Computed properties of Sc2GaF9 (P-3m1)

This crystal was built from ScF3 (R32) by replacing 33.3% of the Sc by Ga in an ordered pattern.

Structure relaxed by r2SCAN in the program VASP. Also run on that structure: G0W0@HSE06 (VASP). Relaxed separately: PBEsol (VASP).

Computing times, on virtual CPUs of a shared Intel Xeon server
Method | k-points | One run
r2SCAN (VASP) | 5×5×4 | not given
PBEsol (VASP) | 5×5×4 | not given
TASK (VASP) | 5×5×4 | not given
GLLB-SC (GPAW) | 5×5×4 | 2.5 min on 2 CPUs
DD-r2SCANH (VASP) | 3×3×2 | not given
HSE06 (VASP) | 3×3×3 | not given
G0W0@HSE06 (VASP) | 3×3×2 | not given
evGW0@r2SCAN (VASP) | 3×3×2 | not given
G0W0+BSE (VASP) | 4×4×3 | not given
One run is the wall time to compute the 12-atom cell from scratch, at fixed geometry with those k-points, plus any analysis of its bands, orbitals and charges, which differs between methods. One run of DD-r2SCANH (VASP) leaves out the run for its permittivity. Semilocal runs correct the energies, forces and stresses of HSE06 (VASP) for a coarse k-mesh, and a single run's time leaves them out. The time of a method with +BSE in its name includes its semilocal bands and screening, but not the run whose gap it borrows.

The G0W0@HSE06 gap is rough, as its basis and k-mesh aren't fully converged.

The crystal is trigonal (P-3m1). Its primitive cell in fractional coordinates:
a, b, c = 5.585, 5.585, 6.848 Å; α, β, γ = 90°, 90°, 60°
F 0.5 0 0.5
F 0.8396 0.3208 0.1583
F 0.1604 0.6792 0.8417
F 0.5 0.5 0.5
F 0.8396 0.8396 0.1583
F 0.1604 0.1604 0.8417
F 0 0.5 0.5
F 0.3208 0.8396 0.1583
F 0.6792 0.1604 0.8417
Ga 0 0 0
Sc 0.3333 0.3333 0.6755
Sc 0.6667 0.6667 0.3245

Property | r2SCAN | G0W0@HSE06 | PBEsol
Band gap (eV) | 7.22 | 11.71 | 6.48
Formation energy (eV/atom) | −3.811 | n/a | −3.530
Volume per atom (Å³) | 15.41 | n/a | 15.32
Mean static permittivity | n/a | n/a | 7.3

In r2SCAN the gap is nearly direct in this ordered cell; the valence edge is mainly F p; the conduction edge is mainly Sc d. The self-consistent evGW0@r2SCAN in the program VASP gives a band gap of 11.62 eV. TASK in the program GPAW has no result, as it didn't converge within the allowed steps. Excitons were added by the Bethe-Salpeter equation (G0W0+BSE, in VASP), on PBEsol bands moved rigidly to the gap of G0W0@HSE06. A supercell's folded zone can make an indirect gap and its exciton count as direct. In tests, such excitons' binding energies lay up to 35% above those of published calculations. The ions are held still. In a polar crystal their screening weakens the real binding, at times severalfold if it is well under 1 eV. The equation's k-mesh and limited bands can put its refractive index 5% off, or 10% near the absorption edge. Too narrow a borrowed gap puts the excitons too low by as much, and an index too high. In G0W0+BSE, the lowest direct exciton's binding energy is 2.69 eV, the lowest bright exciton's energy is 9.15 eV and the mean refractive index at 589 nm is 1.42. The binding energy counts from the smallest direct gap, and that exciton is dark or weak.

At 0 K, PBEsol finds no imaginary vibration at the zone centre, though local-orbital LDA in the program SIESTA finds it unstable, with imaginary vibration at the zone centre (down to 25i cm⁻¹). Its r2SCAN energy of mixing from ScF3 and GaF3 in the Pm-3m structure is −9 meV/atom.